Relaxed structures: V3Ga2C

In V3Ga2C, one Ga atom in 8 was replaced by Al, Si or In. All runs used one cell of 24 atoms, in which the atoms and the lattice relaxed.

V3Ga2C (P4132), relaxed in r2SCAN:
{"group": "P4_132", "cell": {"a": 6.603}, "sites": [["C", "4a", 0.125, 0.625, 0.875], ["Ga", "8c", 0.0685, 0.0685, 0.0685], ["V", "12d", 0.0422, 0.875, 0.7078]]}

V3Ga2C (P4132), relaxed in PBEsol:
{"group": "P4_132", "cell": {"a": 6.568}, "sites": [["C", "4a", 0.125, 0.625, 0.875], ["Ga", "8c", 0.0677, 0.0677, 0.0677], ["V", "12d", 0.0424, 0.875, 0.7076]]}

V3Ga2C (P4132), relaxed in r2SCAN+rVV10+SOC:
{"group": "P4_132", "cell": {"a": 6.588}, "sites": [["C", "4a", 0.125, 0.625, 0.875], ["Ga", "8c", 0.0683, 0.0683, 0.0683], ["V", "12d", 0.0425, 0.875, 0.7075]]}

Al substituting for Ga in V3Ga2C (P4132), 1 in 8, relaxed in r2SCAN:
{"group": "R3", "cell": {"a": 9.34, "c": 11.451}, "sites": [["Al", "3a", 0, 0, 0.069], ["C", "3a", 0, 0, 0.3751], ["C", "9b", 0.0833, 0.4163, 0.541], ["Ga", "3a", 0, 0, 0.6815], ["Ga", "9b", 0.046, 0.5916, 0.7731], ["Ga", "9b", 0.1211, 0.7421, 0.3107], ["V", "9b", 0.0008, 0.8334, 0.8752], ["V", "9b", 0.0565, 0.1942, 0.4866], ["V", "9b", 0.0842, 0.3345, 0.708], ["V", "9b", 0.1937, 0.0555, 0.2635]]}

Al substituting for Ga in V3Ga2C (P4132), 1 in 8, relaxed in PBEsol:
{"group": "R3", "cell": {"a": 9.29, "c": 11.39}, "sites": [["Al", "3a", 0, 0, 0.068], ["C", "3a", 0, 0, 0.3751], ["C", "9b", 0.0834, 0.4164, 0.5412], ["Ga", "3a", 0, 0, 0.6822], ["Ga", "9b", 0.0455, 0.5904, 0.7728], ["Ga", "9b", 0.1216, 0.7432, 0.311], ["V", "9b", 0.0006, 0.8331, 0.875], ["V", "9b", 0.0566, 0.1943, 0.4866], ["V", "9b", 0.0842, 0.3342, 0.7081], ["V", "9b", 0.1938, 0.0556, 0.2634]]}

Al substituting for Ga in V3Ga2C (P4132), 1 in 8, relaxed in r2SCAN+rVV10+SOC:
{"group": "R3", "cell": {"a": 9.317, "c": 11.424}, "sites": [["Al", "3a", 0, 0, 0.0688], ["C", "3a", 0, 0, 0.3751], ["C", "9b", 0.0833, 0.4163, 0.541], ["Ga", "3a", 0, 0, 0.6816], ["Ga", "9b", 0.0459, 0.5914, 0.773], ["Ga", "9b", 0.1212, 0.7423, 0.3108], ["V", "9b", 0.0007, 0.8331, 0.8752], ["V", "9b", 0.0566, 0.1941, 0.4868], ["V", "9b", 0.0844, 0.3344, 0.708], ["V", "9b", 0.1936, 0.0556, 0.2634]]}

Si substituting for Ga in V3Ga2C (P4132), 1 in 8, relaxed in r2SCAN:
{"group": "R3", "cell": {"a": 9.321, "c": 11.399}, "sites": [["C", "3a", 0, 0, 0.3754], ["C", "9b", 0, 0.2508, 0.873], ["Ga", "3a", 0, 0, 0.6826], ["Ga", "9b", 0.0448, 0.5913, 0.7722], ["Ga", "9b", 0.1224, 0.7431, 0.3108], ["Si", "3a", 0, 0, 0.0717], ["V", "9b", 0.0016, 0.8352, 0.878], ["V", "9b", 0.0559, 0.1941, 0.4871], ["V", "9b", 0.0874, 0.3391, 0.7078], ["V", "9b", 0.1919, 0.0552, 0.2612]]}

Si substituting for Ga in V3Ga2C (P4132), 1 in 8, relaxed in PBEsol:
{"group": "R3", "cell": {"a": 9.273, "c": 11.338}, "sites": [["C", "3a", 0, 0, 0.3753], ["C", "9b", 0.0826, 0.4159, 0.5395], ["Ga", "3a", 0, 0, 0.6835], ["Ga", "9b", 0.0441, 0.5902, 0.772], ["Ga", "9b", 0.1232, 0.7444, 0.3111], ["Si", "3a", 0, 0, 0.0711], ["V", "9b", 0.0016, 0.8349, 0.878], ["V", "9b", 0.0561, 0.1941, 0.4873], ["V", "9b", 0.0878, 0.3392, 0.7077], ["V", "9b", 0.192, 0.0553, 0.2611]]}

Si substituting for Ga in V3Ga2C (P4132), 1 in 8, relaxed in r2SCAN+rVV10+SOC:
{"group": "R3", "cell": {"a": 9.299, "c": 11.374}, "sites": [["C", "3a", 0, 0, 0.3754], ["C", "9b", 0.0826, 0.4159, 0.5397], ["Ga", "3a", 0, 0, 0.6827], ["Ga", "9b", 0.0446, 0.5911, 0.7722], ["Ga", "9b", 0.1225, 0.7433, 0.3108], ["Si", "3a", 0, 0, 0.0715], ["V", "9b", 0.0015, 0.8349, 0.8779], ["V", "9b", 0.056, 0.194, 0.4873], ["V", "9b", 0.0876, 0.339, 0.7078], ["V", "9b", 0.1918, 0.0553, 0.2611]]}

In substituting for Ga in V3Ga2C (P4132), 1 in 8, relaxed in r2SCAN:
{"group": "R3", "cell": {"a": 9.395, "c": 11.535}, "sites": [["C", "3a", 0, 0, 0.3748], ["C", "9b", 0, 0.2495, 0.8759], ["Ga", "3a", 0, 0, 0.6806], ["Ga", "9b", 0.037, 0.5888, 0.7744], ["Ga", "9b", 0.1214, 0.7415, 0.3106], ["In", "3a", 0, 0, 0.0672], ["V", "9b", 0.004, 0.4183, 0.3753], ["V", "9b", 0.0556, 0.1945, 0.486], ["V", "9b", 0.1649, 0.6677, 0.538], ["V", "9b", 0.1931, 0.4701, 0.9324]]}

In substituting for Ga in V3Ga2C (P4132), 1 in 8, relaxed in PBEsol:
{"group": "R3", "cell": {"a": 9.341, "c": 11.471}, "sites": [["C", "3a", 0, 0, 0.3749], ["C", "9b", 0, 0.2495, 0.8759], ["Ga", "3a", 0, 0, 0.6814], ["Ga", "9b", 0.0365, 0.5875, 0.7741], ["Ga", "9b", 0.1218, 0.7426, 0.3108], ["In", "3a", 0, 0, 0.0666], ["V", "9b", 0.0039, 0.4183, 0.3753], ["V", "9b", 0.0558, 0.1945, 0.4861], ["V", "9b", 0.1647, 0.6677, 0.5379], ["V", "9b", 0.1932, 0.4703, 0.9322]]}

In substituting for Ga in V3Ga2C (P4132), 1 in 8, relaxed in r2SCAN+rVV10+SOC:
{"group": "R3", "cell": {"a": 9.371, "c": 11.504}, "sites": [["C", "3a", 0, 0, 0.3748], ["C", "9b", 0, 0.2495, 0.8758], ["Ga", "3a", 0, 0, 0.6808], ["Ga", "9b", 0.037, 0.5886, 0.7743], ["Ga", "9b", 0.1215, 0.7418, 0.3106], ["In", "3a", 0, 0, 0.0671], ["V", "9b", 0.0039, 0.4185, 0.3753], ["V", "9b", 0.0557, 0.1944, 0.4861], ["V", "9b", 0.1646, 0.6676, 0.5381], ["V", "9b", 0.1932, 0.4702, 0.9322]]}
